Relaxed structures: Ti2Al

In Ti2Al, every Ti atom was replaced by Sc, Zr or Hf. Each began in the structure of Ti2Al, and the atoms and the lattice relaxed within its symmetry.

Ti2Al (I4/mmm), relaxed in BEEF-vdW (VASP):
{"group": "I4/mmm", "cell": {"a": 3.181, "c": 9.887}, "sites": [["Al", "2a", 0, 0, 0], ["Ti", "4e", 0, 0, 0.3332]]}

Ti2Al (I4/mmm), relaxed in LDA (VASP):
{"group": "I4/mmm", "cell": {"a": 3.121, "c": 9.725}, "sites": [["Al", "2a", 0, 0, 0], ["Ti", "4e", 0, 0, 0.3323]]}

Ti2Al (I4/mmm), relaxed in revTPSS (VASP):
{"group": "I4/mmm", "cell": {"a": 3.155, "c": 9.795}, "sites": [["Al", "2a", 0, 0, 0], ["Ti", "4e", 0, 0, 0.3333]]}

Ti2Al (I4/mmm), relaxed in HSE06 (our DFT code):
{"group": "I4/mmm", "cell": {"a": 3.136, "c": 10.017}, "sites": [["Al", "2a", 0, 0, 0], ["Ti", "4e", 0, 0, 0.3335]]}

Ti2Al (I4/mmm), relaxed in HISS+SOC (our DFT code):
{"group": "I4/mmm", "cell": {"a": 3.12, "c": 10.004}, "sites": [["Al", "2a", 0, 0, 0], ["Ti", "4e", 0, 0, 0.3337]]}

Sc2Al (I4/mmm), relaxed in r2SCAN (our DFT code):
{"group": "I4/mmm", "cell": {"a": 3.145, "c": 12.894}, "sites": [["Al", "2a", 0, 0, 0], ["Sc", "4e", 0, 0, 0.3465]]}

Sc2Al (I4/mmm), relaxed in PBEsol (our DFT code):
{"group": "I4/mmm", "cell": {"a": 3.128, "c": 12.637}, "sites": [["Al", "2a", 0, 0, 0], ["Sc", "4e", 0, 0, 0.3448]]}

Sc2Al (I4/mmm), relaxed in LDA (VASP):
{"group": "I4/mmm", "cell": {"a": 3.084, "c": 12.539}, "sites": [["Al", "2a", 0, 0, 0], ["Sc", "4e", 0, 0, 0.3441]]}

Sc2Al (I4/mmm), relaxed in revTPSS (VASP):
{"group": "I4/mmm", "cell": {"a": 3.142, "c": 12.646}, "sites": [["Al", "2a", 0, 0, 0], ["Sc", "4e", 0, 0, 0.3452]]}

Sc2Al (I4/mmm), relaxed in HSE06 (our DFT code):
{"group": "I4/mmm", "cell": {"a": 3.149, "c": 12.927}, "sites": [["Al", "2a", 0, 0, 0], ["Sc", "4e", 0, 0, 0.3475]]}

Sc2Al (I4/mmm), relaxed in HISS+SOC (our DFT code):
{"group": "I4/mmm", "cell": {"a": 3.11, "c": 13.236}, "sites": [["Al", "2a", 0, 0, 0], ["Sc", "4e", 0, 0, 0.3482]]}

Zr2Al (I4/mmm), relaxed in r2SCAN (our DFT code):
{"group": "I4/mmm", "cell": {"a": 3.101, "c": 12.938}, "sites": [["Al", "2a", 0, 0, 0], ["Zr", "4e", 0, 0, 0.3431]]}

Zr2Al (I4/mmm), relaxed in PBEsol (our DFT code):
{"group": "I4/mmm", "cell": {"a": 3.058, "c": 12.899}, "sites": [["Al", "2a", 0, 0, 0], ["Zr", "4e", 0, 0, 0.3425]]}

Zr2Al (I4/mmm), relaxed in BEEF-vdW (VASP):
{"group": "I4/mmm", "cell": {"a": 3.103, "c": 12.967}, "sites": [["Al", "2a", 0, 0, 0], ["Zr", "4e", 0, 0, 0.343]]}

Zr2Al (I4/mmm), relaxed in LDA (VASP):
{"group": "I4/mmm", "cell": {"a": 3.03, "c": 12.843}, "sites": [["Al", "2a", 0, 0, 0], ["Zr", "4e", 0, 0, 0.3424]]}

Zr2Al (I4/mmm), relaxed in revTPSS (VASP):
{"group": "I4/mmm", "cell": {"a": 3.078, "c": 12.885}, "sites": [["Al", "2a", 0, 0, 0], ["Zr", "4e", 0, 0, 0.3428]]}

Hf2Al (I4/mmm), relaxed in LDA (VASP):
{"group": "I4/mmm", "cell": {"a": 3.256, "c": 10.841}, "sites": [["Al", "2a", 0, 0, 0], ["Hf", "4e", 0, 0, 0.3389]]}

Hf2Al (I4/mmm), relaxed in revTPSS (VASP):
{"group": "I4/mmm", "cell": {"a": 3.315, "c": 10.756}, "sites": [["Al", "2a", 0, 0, 0], ["Hf", "4e", 0, 0, 0.3392]]}

Hf2Al (I4/mmm), relaxed in HISS+SOC (our DFT code):
{"group": "I4/mmm", "cell": {"a": 3.335, "c": 10.85}, "sites": [["Al", "2a", 0, 0, 0], ["Hf", "4e", 0, 0, 0.3393]]}

Zr2Al (I4/mmm), held on the lattice of Ti2Al, relaxed in r2SCAN (our DFT code):
{"group": "I4/mmm", "cell": {"a": 3.174, "c": 9.871}, "sites": [["Al", "2a", 0, 0, 0], ["Zr", "4e", 0, 0, 0.3415]]}

Zr2Al (I4/mmm), held on the lattice of Ti2Al, relaxed in PBEsol (our DFT code):
{"group": "I4/mmm", "cell": {"a": 3.158, "c": 9.784}, "sites": [["Al", "2a", 0, 0, 0], ["Zr", "4e", 0, 0, 0.341]]}

Zr2Al (I4/mmm), held on the lattice of Ti2Al, relaxed in LDA (VASP):
{"group": "I4/mmm", "cell": {"a": 3.121, "c": 9.724}, "sites": [["Al", "2a", 0, 0, 0], ["Zr", "4e", 0, 0, 0.3408]]}

Zr2Al (I4/mmm), held on the lattice of Ti2Al, relaxed in revTPSS (VASP):
{"group": "I4/mmm", "cell": {"a": 3.155, "c": 9.796}, "sites": [["Al", "2a", 0, 0, 0], ["Zr", "4e", 0, 0, 0.3415]]}

Zr2Al (I4/mmm), held on the lattice of Ti2Al, relaxed in HSE06 (our DFT code):
{"group": "I4/mmm", "cell": {"a": 3.136, "c": 10.017}, "sites": [["Al", "2a", 0, 0, 0], ["Zr", "4e", 0, 0, 0.3415]]}

Zr2Al (I4/mmm), held on the lattice of Ti2Al, relaxed in HISS+SOC (our DFT code):
{"group": "I4/mmm", "cell": {"a": 3.12, "c": 10.005}, "sites": [["Al", "2a", 0, 0, 0], ["Zr", "4e", 0, 0, 0.3417]]}
